Crystal record: Ba2SbNbSe6 (P-3m1)

The starting structure is that of BaZrSe3 (P6_3/mmc), with Zr replaced by equal parts of Sb and Nb in one ordered arrangement.

How was it computed?
Structure relaxed by PBEsol in the program GPAW. Relaxed separately: the machine-learned potential PET-MAD-S 1.6 and r2SCAN (GPAW).

Computing times, on virtual CPUs of a shared server
Method | k-points | One run
PBEsol (GPAW) | 4×4×4 | 2.8 min on 2 CPUs
r2SCAN (GPAW) | 4×4×4 | 6.7 min on 8 CPUs
PET-MAD-S 1.6 | n/a | under 1 s on 1 CPU
One run is the wall time to compute the 10-atom cell from scratch, at fixed geometry with those k-points, plus any analysis of its bands, orbitals and charges, which differs between methods.

A machine-learned potential finds that this structure, once disturbed, distorts and gains at least 49 meV per atom.

What does the calculation predict?
Band gap (eV): PBEsol gives 0.00, r2SCAN gives 0.14
Formation energy (eV/atom): PBEsol gives −1.050, PET-MAD-S 1.6 gives −1.264
Volume per atom (Å³): PBEsol gives 28.64, PET-MAD-S 1.6 gives 29.71, r2SCAN gives 30.43

It has no band gap in PBEsol.

What is known of its stability?
At 0 K, PET-MAD-S 1.6 finds it unstable against strain.

Where are the atoms?
The crystal is trigonal (P-3m1). Its primitive cell in fractional coordinates:
a, b, c = 7.033, 7.033, 6.684 Å; α, β, γ = 90°, 90°, 120°
Se 0.8275 0.6549 0.7713
Se 0.3451 0.1725 0.7713
Se 0.8275 0.1725 0.7713
Se 0.1725 0.3451 0.2287
Se 0.6549 0.8275 0.2287
Se 0.1725 0.8275 0.2287
Nb 0 0 0
Sb 0 0 0.5
Ba 0.6667 0.3333 0.2014
Ba 0.3333 0.6667 0.7986

Nb has 2 Sb at 3.34 and 6 Se at 2.60 Å.